Computed properties of VNb2GeSi5 (I4mm)

This crystal was built from VW2GeSi5 (I4mm; itself made from WSi2 by substitution) by replacing W by Nb.

The geometry is from PBE (Quantum ESPRESSO, 70 Ry cutoff) under symmetry constraints. Values from the machine-learned potential PET-OMat-S, r2SCAN (VASP) and PW91 (VASP) follow a separate relaxation.

Computing times, on virtual CPUs of a shared server
Method | k-points | One run
PBE (Quantum ESPRESSO) | 10×10×10 | 4.7 min on 8 CPUs
PW91 (VASP) | 10×10×10 | not given
r2SCAN (VASP) | 10×10×10 | not given
PET-OMat-S | n/a | under 1 s on 1 CPU
One run is the wall time to compute the 9-atom cell from scratch, at fixed geometry with those k-points, plus any analysis of its bands, orbitals and charges, which differs between methods.

The density of states is a broadened average over interpolated bands, and can be 20% or more from the value at the Fermi level itself.

The crystal is tetragonal (I4mm). Its primitive cell in extended XYZ format, in Å:
9
Lattice="0 -3.2613 0 -3.2613 0 0 1.6306 -1.6306 -12.2822" pbc="T T T"
Si 0 -3.261 -2.699
Si 0 -3.261 -5.486
Si -1.631 -1.631 -6.82
Si -1.631 -1.631 -9.643
Si 0 -3.261 -10.954
V -1.631 -1.631 -12.233
Ge -1.631 -1.631 -1.269
Nb -1.631 -1.631 -4.086
Nb 0 -3.261 -8.223

Property | PBE | PET-OMat-S | r2SCAN | PW91
Formation energy (eV/atom) | −0.384 | −0.355 | −0.332 | −0.340
Volume per atom (Å³) | 14.51 | 14.54 | 14.34 | 14.58
Bulk modulus (GPa) | n/a | 152 | n/a | n/a
Density of states at E_F (states/eV per atom) | 0.35 | n/a | 0.32 | 0.36

It has no band gap in PBE, and the states at the Fermi level are mainly Nb d and V d.

At 0 K, PET-OMat-S finds no imaginary vibration in a supercell of 36 atoms.